Relaxed structures: InGa3Sb4

The amount of Sn in InGa3Sb4 was varied, by putting it in place of one Sb atom (next to 2 Ga and 2 In) in cells of 32, 16 and 8 atoms. In each cell the atoms and the lattice relaxed.

Sn substituting for Sb (next to 2 Ga and 2 In) in InGa3Sb4 (Amm2), 6.25% Sn, relaxed in PBE (GPAW):
{"group": "Imm2", "cell": {"a": 8.941, "b": 17.756, "c": 12.683}, "sites": [["Ga", "4c", 0.2479, 0, 0.2484], ["Ga", "4c", 0.2497, 0, 0.75], ["Ga", "4d", 0, 0.1254, 0.5], ["Ga", "4d", 0, 0.3759, 0.4997], ["Ga", "8e", 0.2499, 0.2512, 0.7495], ["In", "4d", 0, 0.1212, 0.9973], ["In", "4d", 0, 0.3735, 0.0008], ["Sb", "2a", 0, 0, 0.6249], ["Sb", "2b", 0, 0.5, 0.1337], ["Sb", "2b", 0, 0.5, 0.6267], ["Sb", "4d", 0, 0.2471, 0.1335], ["Sb", "4d", 0, 0.2506, 0.625], ["Sb", "8e", 0.2416, 0.3743, 0.3703], ["Sb", "8e", 0.2433, 0.1245, 0.3724], ["Sn", "2a", 0, 0, 0.1363]]}

Sn substituting for Sb (next to 2 Ga and 2 In) in InGa3Sb4 (Amm2), 12.5% Sn, relaxed in PBE (GPAW):
16
Lattice="-8.8721 0 0 4.4361 -4.4767 6.334 -4.4361 4.4767 6.334" pbc="T T T"
In -6.711 0 0.007
In -2.162 0 0.007
Ga -4.436 -2.244 3.195
Ga -4.436 2.244 3.195
Sb -4.436 0 4.738
Sb 0 0 4.747
Ga -6.65 0 6.337
Ga -2.222 0 6.337
Sb -6.665 -2.173 7.965
Sb -2.207 -2.173 7.965
Sb -6.665 2.173 7.965
Sb -2.207 2.173 7.965
Ga -4.436 -2.233 9.5
Ga -4.436 2.233 9.5
Sn 0 0 10.925
Sb -4.436 0 11

Sn substituting for Sb (next to 2 Ga and 2 In) in InGa3Sb4 (Amm2), 25% Sn, relaxed in PBE (GPAW):
8
Lattice="4.3949 0 0 0 4.5244 6.3273 0 -4.5244 6.3273" pbc="T T T"
In 2.197 0 0.047
Ga 0 -2.26 3.193
Ga 0 2.26 3.193
Sb 0 0 4.72
Ga 2.197 0 6.326
Sb 2.197 -2.184 7.951
Sb 2.197 2.184 7.951
Sn 0 0 10.909
